Cs2Au2I3Br3 (Fmm2)

The starting structure is that of CsAuBr3 (I4/mmm), with half of the Br replaced by I in one ordered arrangement.

Structure relaxed by PBEsol in the program GPAW. Also run on that structure: the hybrid HSEsol (VASP). Relaxed separately: the machine-learned potential SevenNet-l3i5.

Computing times, on virtual CPUs of a shared server
Method | k-points | One run
PBEsol (GPAW) | 4×4×4 | 5.1 min on 2 CPUs
TPSS (VASP) | 4×4×4 | not given
HSEsol (VASP) | 2×2×2 | not given
SevenNet-l3i5 | n/a | under 1 s on 1 CPU
One run is the wall time to compute the 10-atom cell from scratch, at fixed geometry with those k-points, plus any analysis of its bands, orbitals and charges, which differs between methods.

The HSEsol k-mesh misses a band edge, which was reached by a step of 0.09 eV along the PBEsol bands. Spin-orbit coupling is left out of the properties listed below, though the crystal holds I. The formation energy's elemental references include the Br2 molecule and the I2 molecule.

data_Cs2Au2I3Br3
_symmetry_space_group_name_H-M 'Fmm2'
_symmetry_Int_Tables_number 42
_cell_length_a 11.124
_cell_length_b 11.348
_cell_length_c 11.618
_cell_angle_alpha 90
_cell_angle_beta 90
_cell_angle_gamma 90
loop_
_atom_site_label
_atom_site_fract_x
_atom_site_fract_y
_atom_site_fract_z
Br1 0 0 0.7211
Br2 0.2761 0 0.4985
I1 0 0.2602 0.4987
I2 0 0 0.2821
Cs1 0.25 0.25 0.2473
Au1 0 0 0
Au2 0 0 0.5076

At 0 K, SevenNet-l3i5 finds a vibration that is very soft or unstable.

Property | PBEsol | HSEsol | SevenNet-l3i5
Band gap (eV) | 0.17 | 0.45 | n/a
Formation energy (eV/atom) | −0.964 | n/a | −0.917
Volume per atom (Å³) | 36.67 | n/a | 40.16

The PBEsol gap is so narrow that the bands may be crossed or inverted. In VASP, PBEsol gives a band gap of 0.26 eV.